Relaxed structures: BaRh2As2

A uniaxial stress strained BaRh2As2 along [100]. Positive strain is tensile. Indices refer to the conventional cell of the ordered crystal (I4/mmm). The atoms and the rest of the lattice relaxed, so that the only stress is the imposed one.

BaRh2As2 (I4/mmm), relaxed in AM05 (VASP):
{"group": "I4/mmm", "cell": {"a": 4.012, "c": 12.831}, "sites": [["As", "4e", 0, 0, 0.3574], ["Ba", "2a", 0, 0, 0], ["Rh", "4d", 0, 0.5, 0.25]]}

BaRh2As2 (I4/mmm), relaxed in PW91 (SIESTA):
{"group": "I4/mmm", "cell": {"a": 4.117, "c": 12.889}, "sites": [["As", "4e", 0, 0, 0.3586], ["Ba", "2a", 0, 0, 0], ["Rh", "4d", 0, 0.5, 0.25]]}

BaRh2As2 (I4/mmm), -1% uniaxial strain along [100], relaxed in r2SCAN (VASP):
{"group": "Immm", "cell": {"a": 4.012, "b": 4.063, "c": 13.089}, "sites": [["As", "4i", 0, 0, 0.3554], ["Ba", "2a", 0, 0, 0], ["Rh", "4j", 0, 0.5, 0.2506]]}

BaRh2As2 (I4/mmm), -1% uniaxial strain along [100], relaxed in PBEsol (GPAW):
{"group": "Immm", "cell": {"a": 3.994, "b": 4.045, "c": 12.879}, "sites": [["As", "4i", 0, 0, 0.358], ["Ba", "2a", 0, 0, 0], ["Rh", "4j", 0, 0.5, 0.2507]]}

BaRh2As2 (I4/mmm), -1% uniaxial strain along [100], relaxed in PW91 (SIESTA):
{"group": "Immm", "cell": {"a": 4.076, "b": 4.128, "c": 12.946}, "sites": [["As", "4i", 0, 0, 0.3587], ["Ba", "2a", 0, 0, 0], ["Rh", "4j", 0, 0.5, 0.2506]]}

BaRh2As2 (I4/mmm), +1% uniaxial strain along [100], relaxed in r2SCAN (VASP):
{"group": "Immm", "cell": {"a": 4.044, "b": 4.093, "c": 12.98}, "sites": [["As", "4i", 0, 0, 0.3551], ["Ba", "2a", 0, 0, 0], ["Rh", "4j", 0, 0.5, 0.2506]]}

BaRh2As2 (I4/mmm), +1% uniaxial strain along [100], relaxed in PBEsol (GPAW):
{"group": "Immm", "cell": {"a": 4.024, "b": 4.075, "c": 12.768}, "sites": [["As", "4i", 0, 0, 0.3578], ["Ba", "2a", 0, 0, 0], ["Rh", "4j", 0, 0.5, 0.2506]]}

BaRh2As2 (I4/mmm), +1% uniaxial strain along [100], relaxed in PW91 (SIESTA):
{"group": "Immm", "cell": {"a": 4.111, "b": 4.159, "c": 12.823}, "sites": [["As", "4i", 0, 0, 0.3584], ["Ba", "2a", 0, 0, 0], ["Rh", "4j", 0, 0.5, 0.2506]]}

BaRh2As2 (I4/mmm), +2% uniaxial strain along [100], relaxed in r2SCAN (VASP):
{"group": "Immm", "cell": {"a": 4.036, "b": 4.134, "c": 12.924}, "sites": [["As", "4i", 0, 0, 0.355], ["Ba", "2a", 0, 0, 0], ["Rh", "4j", 0, 0.5, 0.2511]]}

BaRh2As2 (I4/mmm), +2% uniaxial strain along [100], relaxed in PBEsol (GPAW):
{"group": "Immm", "cell": {"a": 4.015, "b": 4.115, "c": 12.711}, "sites": [["As", "4i", 0, 0, 0.3577], ["Ba", "2a", 0, 0, 0], ["Rh", "4j", 0, 0.5, 0.2512]]}

BaRh2As2 (I4/mmm), +2% uniaxial strain along [100], relaxed in AM05 (VASP):
{"group": "Immm", "cell": {"a": 3.992, "b": 4.092, "c": 12.726}, "sites": [["As", "4i", 0, 0, 0.3572], ["Ba", "2a", 0, 0, 0], ["Rh", "4j", 0, 0.5, 0.2513]]}

BaRh2As2 (I4/mmm), +2% uniaxial strain along [100], relaxed in PW91 (SIESTA):
{"group": "Immm", "cell": {"a": 4.106, "b": 4.2, "c": 12.752}, "sites": [["As", "4i", 0, 0, 0.3583], ["Ba", "2a", 0, 0, 0], ["Rh", "4j", 0, 0.5, 0.2511]]}

BaRh2As2 (I4/mmm), +2% uniaxial strain along [100], other dimensions held, relaxed in r2SCAN (VASP):
{"group": "Immm", "cell": {"a": 4.053, "b": 4.134, "c": 13.036}, "sites": [["As", "4i", 0, 0, 0.3541], ["Ba", "2a", 0, 0, 0], ["Rh", "4j", 0, 0.5, 0.2509]]}

BaRh2As2 (I4/mmm), +2% uniaxial strain along [100], other dimensions held, relaxed in PBEsol (GPAW):
{"group": "Immm", "cell": {"a": 4.034, "b": 4.115, "c": 12.823}, "sites": [["As", "4i", 0, 0, 0.3568], ["Ba", "2a", 0, 0, 0], ["Rh", "4j", 0, 0.5, 0.251]]}

BaRh2As2 (I4/mmm), +2% uniaxial strain along [100], other dimensions held, relaxed in PW91 (SIESTA):
{"group": "Immm", "cell": {"a": 4.117, "b": 4.2, "c": 12.89}, "sites": [["As", "4i", 0, 0, 0.3574], ["Ba", "2a", 0, 0, 0], ["Rh", "4j", 0, 0.5, 0.251]]}
